Hexagonal Rb2KAs from first principles

The starting structure is a calculated one, made by putting other elements into a structure from the Materials Project or the Crystallography Open Database and relaxing it with the learned potential PET-OMat.

We optimised the atoms and lattice with plane-wave HSE06 in VASP, keeping the symmetry. We then ran LAK (VASP) on the result. For comparison we relaxed it with r2SCAN (VASP) and the machine-learned potential MACE-MPA-0.

Computing times, on virtual CPUs of a shared Intel Xeon server
Method | k-points | One run
HSE06 (VASP) | 3×3×2 | 5.6 min on 6 CPUs
r2SCAN (VASP) | 8×8×4 | 5.2 min on 2 CPUs
LAK (VASP) | 8×8×4 | 20 min on 1 CPU
r2SCAN-L (VASP) | 8×8×4 | 11 min on 1 CPU
MACE-MPA-0 | n/a | under 1 s on 1 CPU
One run is the wall time to compute the 8-atom cell from scratch, at fixed geometry with those k-points, plus any analysis of its bands, orbitals and charges, which differs between methods. Semilocal runs correct the energies, forces and stresses of HSE06 (VASP) for a coarse k-mesh, and a single run's time leaves them out.

The HSE06 k-mesh is coarse, which can put its gap about 0.05 eV off.

The crystal is hexagonal (P63/mmc). Its primitive cell in extended XYZ format, in Å:
8
Lattice="-5.9062 0 0 2.9531 -5.1149 0 0 0 10.8955" pbc="T T T"
K 0 0 2.724
K 0 0 8.172
As 0 -3.41 2.724
As -2.953 -1.705 8.172
Rb 0 -3.41 6.343
Rb -2.953 -1.705 4.552
Rb -2.953 -1.705 0.896
Rb 0 -3.41 10

Method | Band gap (eV) | Formation energy (eV/atom) | Volume per atom (Å³) | Bulk modulus (GPa)
HSE06 | 0.49 | −0.333 | 41.14 | n/a
r2SCAN | 0.31 | −0.439 | 40.73 | n/a
MACE-MPA-0 | n/a | −0.294 | 41.41 | 14
LAK | 0.37 | n/a | n/a | n/a

In HSE06 the conduction edge is mainly As s and Rb s. Local-orbital WC in the program SIESTA disagrees on the band gap, giving 0.00 eV. LDA in the program GPAW disagrees on the band gap, giving 0.00 eV.

At 0 K, MACE-MPA-0 finds no imaginary vibration in a supercell of 32 atoms.